Crystal record: Sr2CP2Cl2 (C2/m)

The starting structure is that of Sr2CN2Cl2 (C2/m), with N replaced by P.

Method
PBE: plane-wave DFT (VASP), gave the structure
PBE0@PBE: hybrid DFT (GPAW), at the PBE geometry
PET-OMat-S+D3(BJ): machine-learned potential, relaxed for itself

Computing times, on virtual CPUs of a shared server
Method | k-points | One run
PBE (VASP) | 5×5×3 | not given
GLLB-SC (GPAW) | 5×5×3 | 2.4 min on 2 CPUs
PBE0@PBE (GPAW) | 3×3×2 | 64 s on 2 CPUs
PET-OMat-S+D3(BJ) | n/a | under 1 s on 1 CPU
One run is the wall time to compute the 7-atom cell from scratch, at fixed geometry with those k-points, plus any analysis of its bands, orbitals and charges, which differs between methods.

The PBE0@PBE k-mesh misses a band edge, which was reached by a step of 0.41 eV along the PBE bands. The formation energy's elemental references include diamond-cubic C and orthorhombic P.

Structure
data_Sr2CP2Cl2
_symmetry_space_group_name_H-M 'C2/m'
_symmetry_Int_Tables_number 12
_cell_length_a 8.758
_cell_length_b 5.222
_cell_length_c 8.775
_cell_angle_alpha 90
_cell_angle_beta 105.47
_cell_angle_gamma 90
loop_
_atom_site_label
_atom_site_fract_x
_atom_site_fract_y
_atom_site_fract_z
C1 0 0 0.5
P1 0.1187 0 0.3829
Cl1 0.3619 0 0.1226
Sr1 0.7297 0 0.2327

Properties
Property | Method and value
Band gap (eV) | PBE gives 1.62, PBE0@PBE gives 2.94
Formation energy (eV/atom) | PBE gives −1.191, PET-OMat-S+D3(BJ) gives −1.276
Volume per atom (Å³) | PBE gives 27.63, PET-OMat-S+D3(BJ) gives 26.49
Mean static permittivity | PBE gives 10.9
Bulk modulus (GPa) | PBE gives 31, PET-OMat-S+D3(BJ) gives 33
Harmonic-mean hole mass (m_e) | PBE gives 0.85

In PBE the gap is indirect; the valence edge is mainly P p; the conduction edge is mainly C p, P p and Sr d.

Stability
At 0 K, PBE finds no imaginary vibration at the zone centre, though local-orbital LDA in the program SIESTA finds it unstable against strain.